Relaxed structures: Pd4AuCu

Films of Pd4AuCu were cut with (110) or (101) faces. Each has the bulk's composition, and bare surfaces. The in-plane lattice was held at the bulk's, and all atoms relaxed.

Pd4AuCu (P4/mmm), relaxed in PBEsol:
{"group": "P4/mmm", "cell": {"a": 2.762, "c": 11.353}, "sites": [["Au", "1d", 0.5, 0.5, 0.5], ["Cu", "1a", 0, 0, 0], ["Pd", "2g", 0, 0, 0.3204], ["Pd", "2h", 0.5, 0.5, 0.1498]]}

The (110) surface of Pd4AuCu (P4/mmm), 11.7 Å film, relaxed in r2SCAN:
36
Lattice="11.4428 0 0 0 3.9371 0 0 0 22.7644" pbc="T T F"
Au 5.721 0 6.365
Pd 1.673 0 6.517
Pd 9.77 0 6.517
Pd 3.672 1.969 6.475
Pd 7.771 1.969 6.475
Cu 0 1.969 6.605
Pd 3.683 0 8.419
Pd 7.759 0 8.419
Au 5.721 1.969 8.379
Cu 0 0 8.478
Pd 1.733 1.969 8.472
Pd 9.71 1.969 8.472
Pd 1.728 0 10.41
Au 5.721 0 10.385
Pd 9.715 0 10.41
Cu 0 1.969 10.415
Pd 3.692 1.969 10.396
Pd 7.751 1.969 10.396
Cu 0 0 12.349
Pd 3.692 0 12.369
Pd 7.751 0 12.369
Pd 1.728 1.969 12.354
Au 5.721 1.969 12.379
Pd 9.715 1.969 12.354
Pd 1.733 0 14.292
Pd 9.71 0 14.292
Cu 0 1.969 14.286
Pd 3.683 1.969 14.346
Pd 7.759 1.969 14.346
Au 5.721 0 14.385
Cu 0 0 16.16
Pd 1.673 1.969 16.247
Pd 9.77 1.969 16.247
Pd 3.672 0 16.289
Pd 7.771 0 16.289
Au 5.721 1.969 16.399

The (110) surface of Pd4AuCu (P4/mmm), 11.7 Å film, relaxed in PBEsol:
36
Lattice="11.3526 0 0 0 3.9054 0 0 0 22.7644" pbc="T T F"
Au 5.676 0 6.406
Pd 3.647 1.953 6.521
Pd 7.706 1.953 6.521
Pd 1.68 0 6.567
Pd 9.672 0 6.567
Cu 0 1.953 6.639
Pd 3.663 0 8.442
Pd 7.689 0 8.442
Au 5.676 1.953 8.405
Cu 0 0 8.506
Pd 1.731 1.953 8.494
Pd 9.622 1.953 8.494
Pd 1.73 0 10.419
Au 5.676 0 10.395
Pd 9.623 0 10.419
Cu 0 1.953 10.424
Pd 3.669 1.953 10.403
Pd 7.684 1.953 10.403
Cu 0 0 12.341
Pd 1.73 1.953 12.345
Pd 9.623 1.953 12.345
Pd 3.669 0 12.361
Pd 7.684 0 12.361
Au 5.676 1.953 12.369
Pd 1.731 0 14.271
Pd 9.622 0 14.271
Cu 0 1.953 14.259
Pd 3.663 1.953 14.323
Pd 7.689 1.953 14.323
Au 5.676 0 14.359
Cu 0 0 16.126
Pd 3.647 0 16.243
Pd 7.706 0 16.243
Pd 1.68 1.953 16.198
Pd 9.672 1.953 16.198
Au 5.676 1.953 16.359

The (101) surface of Pd4AuCu (P4/mmm), 10.7 Å film, relaxed in r2SCAN:
24
Lattice="11.7766 0 0 0 2.784 0 0 0 22.9299" pbc="T T F"
Pd 1.223 1.392 6.614
Pd 7.457 0 6.689
Au 5.143 1.392 7.256
Cu 11.046 0 7.51
Pd 2.93 0 8.214
Pd 9.113 1.392 8.355
Pd 0.696 1.392 9.219
Pd 6.851 0 9.255
Cu 10.448 0 10.12
Au 4.538 1.392 10.072
Pd 2.269 0 11.019
Pd 8.463 1.392 11.068
Pd 6.215 0 11.911
Pd 0.021 1.392 11.861
Cu 9.813 0 12.81
Au 3.946 1.392 12.858
Pd 1.632 0 13.675
Pd 7.788 1.392 13.71
Pd 11.148 1.392 14.575
Pd 5.553 0 14.716
Cu 9.214 0 15.42
Au 3.341 1.392 15.674
Pd 1.027 0 16.241
Pd 7.261 1.392 16.316

The (101) surface of Pd4AuCu (P4/mmm), 10.7 Å film, relaxed in PBEsol:
24
Lattice="11.6837 0 0 0 2.7615 0 0 0 22.9299" pbc="T T F"
Pd 7.404 0 6.718
Pd 1.238 1.381 6.652
Au 5.115 1.381 7.303
Cu 10.962 0 7.532
Pd 2.915 0 8.244
Pd 9.028 1.381 8.379
Pd 0.701 1.381 9.236
Pd 6.794 0 9.27
Cu 10.366 0 10.133
Au 4.508 1.381 10.088
Pd 2.256 0 11.016
Pd 8.379 1.381 11.067
Pd 6.16 0 11.914
Pd 0.038 1.381 11.862
Cu 9.734 0 12.797
Au 3.909 1.381 12.842
Pd 1.623 0 13.66
Pd 7.715 1.381 13.694
Pd 11.073 1.381 14.551
Pd 5.501 0 14.686
Cu 9.138 0 15.398
Au 3.301 1.381 15.627
Pd 1.013 0 16.212
Pd 7.179 1.381 16.278
